Relaxed structures: CuCrO2

In CuCrO2, one Cr atom in 8 was replaced by Mn or In. All runs used one cell of 32 atoms, in which the atoms and the lattice relaxed.

Mn substituting for Cr in CuCrO2 (C2/m), 1 in 8, spin-polarized, relaxed in PBEsol (VASP):
{"group": "C2/m", "cell": {"a": 9.872, "b": 11.913, "c": 6.649, "beta": 120.18}, "sites": [["Cr", "2c", 0, 0, 0.5], ["Cr", "4h", 0, 0.2486, 0.5], ["Cr", "8j", 0.2497, 0.1257, 0.4976], ["Cu", "2a", 0, 0, 0], ["Cu", "2b", 0, 0.5, 0], ["Cu", "4g", 0, 0.25, 0], ["Cu", "8j", 0.2484, 0.1289, 0.9985], ["Mn", "2d", 0, 0.5, 0.5], ["O", "4i", 0.1058, 0.5, 0.3229], ["O", "4i", 0.1096, 0, 0.3197], ["O", "8j", 0.1086, 0.25, 0.3201], ["O", "8j", 0.1416, 0.1238, 0.6794], ["O", "8j", 0.1441, 0.3694, 0.6833]]}

In substituting for Cr in CuCrO2 (C2/m), 1 in 8, spin-polarized, relaxed in PBEsol (VASP):
{"group": "C2/m", "cell": {"a": 10.14, "b": 12.008, "c": 6.69, "beta": 120.97}, "sites": [["Cr", "2c", 0, 0, 0.5], ["Cr", "4h", 0, 0.2469, 0.5], ["Cr", "8j", 0.2411, 0.1268, 0.5005], ["Cu", "2a", 0, 0, 0], ["Cu", "2b", 0, 0.5, 0], ["Cu", "4g", 0, 0.2513, 0], ["Cu", "8j", 0.2413, 0.1314, 0.0003], ["In", "2d", 0, 0.5, 0.5], ["O", "4i", 0.1049, 0, 0.3203], ["O", "4i", 0.1235, 0.5, 0.3187], ["O", "8j", 0.1074, 0.2528, 0.3213], ["O", "8j", 0.1382, 0.124, 0.6815], ["O", "8j", 0.1532, 0.3645, 0.6806]]}
